Triclinic Ti3GeN4O2 from first principles

Ti3GeN4O2 was built from Ti2N2O (Cmc21; itself made from Si2N2O by substitution) by replacing 25% of the Ti by Ge in an ordered pattern.

GPAW relaxed the cell in PBEsol, with GPAW's PBE PAW data sets, plane waves to 850 eV, Gaussian smearing of 0.02 eV. That geometry also served for mBJ (VASP). A copy was also relaxed with the machine-learned potential MACE-MPA-0.

Computing times, on virtual CPUs of a shared server
Method | k-points | One run
PBEsol (GPAW) | 5×5×4 | 4.4 min on 8 CPUs
mBJ (VASP) | 5×5×4 | not given
MACE-MPA-0 | n/a | under 1 s on 1 CPU
One run is the wall time to compute the 10-atom cell from scratch, at fixed geometry with those k-points, plus any analysis of its bands, orbitals and charges, which differs between methods.

{"space_group": "P1 (No. 1)", "abc_angstrom": [5.355, 5.802, 5.828], "angles": [118.48, 90.93, 90.72], "sites": [["N", "1a", 0.6052, 0.6635, 0.0978], ["N", "1a", 0.1156, 0.3391, 0.8824], ["N", "1a", 0.1064, 0.8774, 0.3318], ["N", "1a", 0.6111, 0.1031, 0.6624], ["O", "1a", 0.2222, 0.7967, 0.8056], ["O", "1a", 0.7367, 0.2159, 0.2111], ["Ge", "1a", 0.269, 0.667, 0.0256], ["Ti", "1a", 0.7751, 0.3388, 0.9796], ["Ti", "1a", 0.7727, 0.9842, 0.3341], ["Ti", "1a", 0.2713, 0.0142, 0.6697]]}

Property | Method and value
Band gap (eV) | PBEsol gives 2.23, mBJ gives 2.99
Formation energy (eV/atom) | PBEsol gives −1.504, MACE-MPA-0 gives −1.557
Volume per atom (Å³) | PBEsol gives 15.91, MACE-MPA-0 gives 16.25
Bulk modulus (GPa) | MACE-MPA-0 gives 59

In PBEsol the gap is nearly direct; the valence edge is mainly N p and O p; the conduction edge is mainly Ti d.

At 0 K, MACE-MPA-0 finds no imaginary vibration in a supercell of 80 atoms. Its PBEsol energy of mixing from Ti2N2O and Ge2N2O in the Cmc21 structure is +31 meV/atom.